Relaxed structures: InGaAlAs3

One point defect at a time was put into InGaAlAs3: Al vacancy; Ga-on-Al antisite; In-on-Al antisite. The perfect cell has 24 atoms. Its lattice was held, and the atoms relaxed.

A neutral Al vacancy in InGaAlAs3 (P3m1), 24-atom cell, relaxed in PBEsol (GPAW):
{"group": "P3m1", "cell": {"a": 8.228, "c": 10.078}, "sites": [["Al", "3d", 0.5026, 0.0052, 0.3318], ["As", "1a", 0, 0, 0.1181], ["As", "1b", "1/3", "2/3", 0.4043], ["As", "1c", "2/3", "1/3", 0.7587], ["As", "3d", 0.0013, 0.5006, 0.0843], ["As", "3d", 0.1635, 0.3269, 0.7655], ["As", "3d", 0.3127, 0.1563, 0.3922], ["Ga", "1c", "2/3", "1/3", 0.0064], ["Ga", "3d", 0.1611, 0.3222, 0.0133], ["In", "1b", "1/3", "2/3", 0.668], ["In", "3d", 0.3317, 0.1659, 0.6517]]}

A neutral Ga-on-Al antisite in InGaAlAs3 (P3m1), 24-atom cell, relaxed in PBEsol (GPAW):
{"group": "P3m1", "cell": {"a": 8.228, "c": 10.078}, "sites": [["Al", "3d", 0.0003, 0.5001, 0.3284], ["As", "1a", 0, 0, 0.0828], ["As", "1b", "1/3", "2/3", 0.4039], ["As", "1c", "2/3", "1/3", 0.7628], ["As", "3d", 0.1667, 0.3333, 0.7627], ["As", "3d", 0.334, 0.167, 0.4043], ["As", "3d", 0.5, 0, 0.0842], ["Ga", "1a", 0, 0, 0.3274], ["Ga", "1c", "2/3", "1/3", 0.0061], ["Ga", "3d", 0.1669, 0.3338, 0.0061], ["In", "1b", "1/3", "2/3", 0.6649], ["In", "3d", 0.3333, 0.1666, 0.665]]}

A neutral In-on-Al antisite in InGaAlAs3 (P3m1), 24-atom cell, relaxed in PBEsol (GPAW):
{"group": "P3m1", "cell": {"a": 8.228, "c": 10.078}, "sites": [["Al", "3d", 0.5001, 0.0002, 0.3284], ["As", "1a", 0, 0, 0.0701], ["As", "1b", "1/3", "2/3", 0.401], ["As", "1c", "2/3", "1/3", 0.7683], ["As", "3d", 0.0006, 0.5003, 0.0846], ["As", "3d", 0.1679, 0.3359, 0.7605], ["As", "3d", 0.3474, 0.1737, 0.4092], ["Ga", "1c", "2/3", "1/3", 0.0097], ["Ga", "3d", 0.1681, 0.3362, 0.0032], ["In", "1a", 0, 0, 0.3279], ["In", "1b", "1/3", "2/3", 0.6601], ["In", "3d", 0.3357, 0.1679, 0.6684]]}
